Relaxed structures: TiPd14Sn

One point defect at a time was put into TiPd14Sn: Pd vacancy (site 1 of 5); Pd vacancy (site 4 of 5); Pd vacancy (site 5 of 5). The perfect cell has 32 atoms. Its lattice was held, and the atoms relaxed.

TiPd14Sn (P4/mmm), relaxed in r2SCAN+D3(BJ)-ATM:
{"group": "P4/mmm", "cell": {"a": 5.564, "c": 7.767}, "sites": [["Pd", "1b", 0, 0, 0.5], ["Pd", "1d", 0.5, 0.5, 0.5], ["Pd", "2e", 0, 0.5, 0.5], ["Pd", "2f", 0, 0.5, 0], ["Pd", "8r", 0.2464, 0.2464, 0.2463], ["Sn", "1c", 0.5, 0.5, 0], ["Ti", "1a", 0, 0, 0]]}

A neutral Pd vacancy (site 1 of 5) in TiPd14Sn (P4/mmm), 32-atom cell, relaxed in r2SCAN:
{"group": "I4/mmm", "cell": {"a": 7.889, "c": 15.588}, "sites": [["Pd", "2b", 0, 0, 0.5], ["Pd", "4c", 0, 0.5, 0], ["Pd", "8f", 0.25, 0.25, 0.25], ["Pd", "8h", 0.2483, 0.2483, 0], ["Pd", "16n", 0, 0.2438, 0.125], ["Pd", "16n", 0, 0.2476, 0.3734], ["Sn", "4d", 0, 0.5, 0.25], ["Ti", "4e", 0, 0, 0.2484]]}

A neutral Pd vacancy (site 1 of 5) in TiPd14Sn (P4/mmm), 32-atom cell, relaxed in PBEsol:
{"group": "I4/mmm", "cell": {"a": 7.818, "c": 15.511}, "sites": [["Pd", "2b", 0, 0, 0.5], ["Pd", "4c", 0, 0.5, 0], ["Pd", "8f", 0.25, 0.25, 0.25], ["Pd", "8h", 0.2484, 0.2484, 0], ["Pd", "16n", 0, 0.2439, 0.1242], ["Pd", "16n", 0, 0.2478, 0.3741], ["Sn", "4d", 0, 0.5, 0.25], ["Ti", "4e", 0, 0, 0.2485]]}

A neutral Pd vacancy (site 1 of 5) in TiPd14Sn (P4/mmm), 32-atom cell, relaxed in r2SCAN+D3(BJ)-ATM:
{"group": "I4/mmm", "cell": {"a": 7.869, "c": 15.535}, "sites": [["Pd", "2b", 0, 0, 0.5], ["Pd", "4c", 0, 0.5, 0], ["Pd", "8f", 0.25, 0.25, 0.25], ["Pd", "8h", 0.2482, 0.2482, 0], ["Pd", "16n", 0, 0.2436, 0.1248], ["Pd", "16n", 0, 0.2477, 0.3735], ["Sn", "4d", 0, 0.5, 0.25], ["Ti", "4e", 0, 0, 0.2486]]}

A neutral Pd vacancy (site 4 of 5) in TiPd14Sn (P4/mmm), 32-atom cell, relaxed in r2SCAN:
{"group": "Fmmm", "cell": {"a": 11.157, "b": 11.157, "c": 15.588}, "sites": [["Pd", "4b", 0, 0, 0.5], ["Pd", "8c", 0, 0.25, 0.25], ["Pd", "8d", 0.25, 0, 0.25], ["Pd", "8e", 0.25, 0.25, 0], ["Pd", "8f", 0.25, 0.25, 0.25], ["Pd", "8i", 0, 0, 0.2491], ["Pd", "32p", 0.1247, 0.1205, 0.1195], ["Pd", "32p", 0.1273, 0.1239, 0.3769], ["Sn", "8h", 0, 0.2457, 0], ["Ti", "8g", 0.2494, 0, 0]]}

A neutral Pd vacancy (site 4 of 5) in TiPd14Sn (P4/mmm), 32-atom cell, relaxed in PBEsol:
{"group": "Fmmm", "cell": {"a": 11.056, "b": 11.056, "c": 15.511}, "sites": [["Pd", "4b", 0, 0, 0.5], ["Pd", "8c", 0, 0.25, 0.25], ["Pd", "8d", 0.25, 0, 0.25], ["Pd", "8e", 0.25, 0.25, 0], ["Pd", "8f", 0.25, 0.25, 0.25], ["Pd", "8i", 0, 0, 0.2495], ["Pd", "32p", 0.1249, 0.1209, 0.121], ["Pd", "32p", 0.1271, 0.124, 0.3765], ["Sn", "8h", 0, 0.244, 0], ["Ti", "8g", 0.2488, 0, 0]]}

A neutral Pd vacancy (site 4 of 5) in TiPd14Sn (P4/mmm), 32-atom cell, relaxed in r2SCAN+D3(BJ)-ATM:
{"group": "Fmmm", "cell": {"a": 11.128, "b": 11.128, "c": 15.535}, "sites": [["Pd", "4b", 0, 0, 0.5], ["Pd", "8c", 0, 0.25, 0.25], ["Pd", "8d", 0.25, 0, 0.25], ["Pd", "8e", 0.25, 0.25, 0], ["Pd", "8f", 0.25, 0.25, 0.25], ["Pd", "8i", 0, 0, 0.2492], ["Pd", "32p", 0.1246, 0.1204, 0.1196], ["Pd", "32p", 0.1273, 0.124, 0.3769], ["Sn", "8h", 0, 0.2456, 0], ["Ti", "8g", 0.2491, 0, 0]]}

A neutral Pd vacancy (site 5 of 5) in TiPd14Sn (P4/mmm), 32-atom cell, relaxed in r2SCAN:
31
Lattice="-5.5783 5.5783 0 -5.5783 -5.5783 0 5.5783 0 7.7941" pbc="T T T"
Pd -5.519 -2.862 0.03
Sn -2.806 -2.806 0.046
Pd -2.785 -0.001 0.011
Pd -8.44 0.06 0.03
Pd -5.579 2.793 0.011
Sn -2.786 2.793 0.017
Pd -6.957 -1.379 1.879
Pd -4.204 -1.4 1.922
Pd -1.384 -1.384 1.937
Pd -1.286 1.347 1.911
Pd -6.979 1.374 1.922
Pd -4.198 1.381 1.916
Pd -4.231 4.292 1.911
Pd -2.818 -5.556 3.865
Pd -5.556 -2.818 3.865
Pd -2.806 -2.806 3.879
Pd 0 -2.781 3.891
Pd -5.592 -0.013 3.882
Pd -2.781 0 3.891
Pd 0.013 0.013 3.896
Pd -2.772 2.806 3.875
Pd -4.204 1.374 5.846
Pd -1.377 -4.199 5.876
Pd -4.199 -1.377 5.876
Pd -1.374 -1.374 5.91
Pd 1.373 -1.378 5.891
Pd -1.378 1.373 5.891
Pd 1.375 1.375 5.872
Pd -1.376 4.202 5.879
Ti 0.01 0.01 7.791
Ti -0.013 5.565 7.77

A neutral Pd vacancy (site 5 of 5) in TiPd14Sn (P4/mmm), 32-atom cell, relaxed in PBEsol:
31
Lattice="-5.528 5.528 0 -5.528 -5.528 0 5.528 0 7.7555" pbc="T T T"
Pd -5.487 -2.814 0.022
Pd -8.342 0.041 0.022
Pd -2.758 -0.004 0.011
Pd -5.532 2.77 0.011
Sn -2.76 2.768 0.014
Sn -2.79 -2.79 0.057
Pd -6.895 -1.367 1.894
Pd -4.167 -1.388 1.925
Pd -1.369 -1.369 1.939
Pd -1.28 1.343 1.912
Pd -6.916 1.361 1.925
Pd -4.158 1.37 1.913
Pd -4.185 4.248 1.912
Pd -2.79 -5.507 3.85
Pd -5.507 -2.79 3.85
Pd -2.782 -2.782 3.857
Pd -5.539 -0.011 3.865
Pd -2.758 0.003 3.869
Pd 0.016 0.016 3.872
Pd -5.525 2.77 3.869
Pd -2.75 2.778 3.859
Pd -1.366 -4.162 5.835
Pd -4.162 -1.366 5.835
Pd -1.364 -1.364 5.847
Pd 1.363 -1.366 5.847
Pd -4.165 1.363 5.817
Pd -1.366 1.363 5.847
Pd 1.364 1.364 5.836
Pd -1.367 4.161 5.843
Ti -0.008 5.52 7.745
Ti 0.005 0.005 7.755

A neutral Pd vacancy (site 5 of 5) in TiPd14Sn (P4/mmm), 32-atom cell, relaxed in r2SCAN+D3(BJ)-ATM:
31
Lattice="-5.5642 5.5642 0 -5.5642 -5.5642 0 5.5642 0 7.7673" pbc="T T T"
Pd -5.505 -2.855 0.03
Sn -2.801 -2.801 0.048
Pd -2.778 -0.001 0.012
Pd -8.419 0.059 0.03
Pd -5.565 2.786 0.012
Sn -2.778 2.786 0.017
Pd -6.939 -1.375 1.874
Pd -4.193 -1.399 1.917
Pd -1.38 -1.38 1.932
Pd -1.283 1.345 1.906
Pd -6.963 1.371 1.917
Pd -4.187 1.378 1.911
Pd -4.219 4.281 1.906
Pd -2.812 -5.541 3.851
Pd -5.541 -2.812 3.851
Pd -2.801 -2.801 3.864
Pd 0 -2.773 3.877
Pd -5.578 -0.013 3.869
Pd -2.773 0 3.877
Pd 0.014 0.014 3.881
Pd -2.765 2.799 3.861
Pd -4.193 1.372 5.823
Pd -1.374 -4.188 5.854
Pd -4.188 -1.374 5.854
Pd -1.371 -1.371 5.887
Pd 1.37 -1.375 5.868
Pd -1.375 1.37 5.868
Pd 1.372 1.372 5.852
Pd -1.374 4.191 5.858
Ti -0.01 5.554 7.747
Ti 0.011 0.011 7.765
